Computed properties of Mg2Gd3Cd (Cmmm)

This crystal was modelled from Mg2La3In (Cmmm) by replacing La by Gd, then replacing In by Cd.

How was it computed?
PBEsol: plane-wave DFT (VASP), gave the structure
PET-OMat-S: machine-learned potential, relaxed for itself

Computing times, on virtual CPUs of a shared Intel Xeon server
Method | k-points | One run
PBEsol (VASP) | 7×7×10 | 17 min on 16 CPUs
PET-OMat-S | n/a | under 1 s on 1 CPU
One run is the wall time to compute the 6-atom cell from scratch, at fixed geometry with those k-points, plus any analysis of its bands, orbitals and charges, which differs between methods.

PBEsol: Without U the 4f levels lie too near the Fermi level. The density of states is a broadened average over interpolated bands, and can be 20% or more from the value at the Fermi level itself. The spins were started parallel, and another order may lie lower.

What does the calculation predict?
Property | PBEsol | PET-OMat-S
Formation energy (eV/atom) | −0.184 | −0.196
Spin moment per atom (μB) | 3.79 | n/a
Volume per atom (Å³) | 26.46 | 27.76
Bulk modulus (GPa) | n/a | 40
Density of states at E_F (states/eV per atom) | 1.15 | n/a

It has no band gap in PBEsol, and the states at the Fermi level are mainly Gd f and Gd d.

What is known of its stability?
At 0 K, PET-OMat-S finds no imaginary vibration in a supercell of 12 atoms.

Where are the atoms?
Orthorhombic, Cmmm (No. 65), with a = 5.307 Å, b = 15.933 Å, c = 3.755 Å
Mg 4j (0, 0.1703, 1/2)
Cd 2c (0, 1/2, 1/2)
Gd 2a (0, 0, 0), 4i (0, 0.3371, 0)